Computed properties of Hf2Ir6B (Fm-3m)

This crystal was derived from Zr2Ir6B (Fm-3m) by replacing Zr by Hf.

How was it computed?
Structure relaxed by r2SCAN in the program VASP. Relaxed separately: the hybrid HSE06 (VASP), PBEsol (Quantum ESPRESSO) and the machine-learned potential MACE-MPA-0.

Computing times, on virtual CPUs of a shared Intel Xeon server
Method | k-points | One run
r2SCAN (VASP) | 7×7×7 | not given
r2SCAN (GPAW) | 7×7×7 | 5.8 min on 8 CPUs
PBEsol (Quantum ESPRESSO) | 7×7×7 | not given
LAK (VASP) | 7×7×7 | not given
mBEEF (VASP) | 7×7×7 | not given
sX-LDA (VASP) | 6×6×6 | not given
HSE06 (VASP) | 6×6×6 | not given
MACE-MPA-0 | n/a | under 1 s on 1 CPU
One run is the wall time to compute the 9-atom cell from scratch, at fixed geometry with those k-points, plus any analysis of its bands, orbitals and charges, which differs between methods. sX-LDA (VASP) takes its exact exchange from every second k-point along each axis. HSE06 (VASP) takes its exact exchange from every second k-point along each axis.

HSE06 tends to make a metal's bands too wide and its moments too large, so a GGA is often nearer to measurement. The density of states is a broadened average over interpolated bands, and can be 20% or more from the value at the Fermi level itself.

Where are the atoms?
data_Hf2Ir6B
_symmetry_space_group_name_H-M 'Fm-3m'
_symmetry_Int_Tables_number 225
_cell_length_a 8.05
_cell_length_b 8.05
_cell_length_c 8.05
_cell_angle_alpha 90
_cell_angle_beta 90
_cell_angle_gamma 90
loop_
_atom_site_label
_atom_site_fract_x
_atom_site_fract_y
_atom_site_fract_z
B1 0 0 0
Hf1 0.25 0.25 0.25
Ir1 0 0 0.2578

What does the calculation predict?
Property | Method and value
Formation energy (eV/atom) | r2SCAN gives −0.941, HSE06 gives −1.051, PBEsol gives −0.863, MACE-MPA-0 gives −0.876
Volume per atom (Å³) | r2SCAN gives 14.49, HSE06 gives 14.33, PBEsol gives 14.27, MACE-MPA-0 gives 14.66
Bulk modulus (GPa) | MACE-MPA-0 gives 298
Density of states within 0.4 eV of E_F (states/eV per atom) | r2SCAN gives 0.35, HSE06 gives 0.27, PBEsol gives 0.36

It has no band gap in r2SCAN, and the states at the Fermi level are mainly Ir d. It has none in sX-LDA or HSE06 either.

What is known of its stability?
At 0 K, MACE-MPA-0 finds no imaginary vibration in a supercell of 72 atoms.